Computed properties of Ta2As3 (Pnma)

Ta2As3 was modelled from Ta2N3 (Pnma) by replacing N by As.

Method
VASP relaxed the cell in PBEsol, with PBE PAW potentials (As, Ta_pv), a 520 eV cutoff, Gaussian smearing of 0.1 eV. A copy was also relaxed with the machine-learned potential PET-OMAD-S.

Computing times, on virtual CPUs of a shared server
Method | k-points | One run
PBEsol (VASP) | 3×9×3 | 4.3 min on 2 CPUs
LAK (VASP) | 3×9×3 | 4.2 min on 8 CPUs
PET-OMAD-S | n/a | under 1 s on 1 CPU
One run is the wall time to compute the 20-atom cell from scratch, at fixed geometry with those k-points, plus any analysis of its bands, orbitals and charges, which differs between methods.

The density of states is a broadened average over interpolated bands, and can be 20% or more from the value at the Fermi level itself.

Structure
The crystal is orthorhombic (Pnma). Its primitive cell in extended XYZ format, in Å:
20
Lattice="9.9965 0 0 0 3.4541 0 0 0 10.1699" pbc="T T T"
As 4.665 0.864 3.95
As 5.332 2.591 6.22
As 0.333 2.591 9.035
As 9.663 0.864 1.135
As 1.037 0.864 4.494
As 8.959 2.591 5.676
As 3.961 2.591 9.579
As 6.035 0.864 0.591
As 3.042 0.864 7.079
As 6.955 2.591 3.091
As 1.956 2.591 1.994
As 8.04 0.864 8.176
Ta 0.446 0.864 7.041
Ta 9.551 2.591 3.129
Ta 4.552 2.591 1.956
Ta 5.444 0.864 8.213
Ta 2.071 0.864 10.085
Ta 7.925 2.591 0.085
Ta 2.927 2.591 5
Ta 7.069 0.864 5.17

Stability
At 0 K, PET-OMAD-S finds almost no stiffness against one strain.

Properties
Property | Method and value
Formation energy (eV/atom) | PBEsol gives −0.326, PET-OMAD-S gives −0.380
Volume per atom (Å³) | PBEsol gives 17.56, PET-OMAD-S gives 17.55
Density of states within 0.4 eV of E_F (states/eV per atom) | PBEsol gives 0.48

It has no band gap in PBEsol, and the states at the Fermi level are mainly Ta d.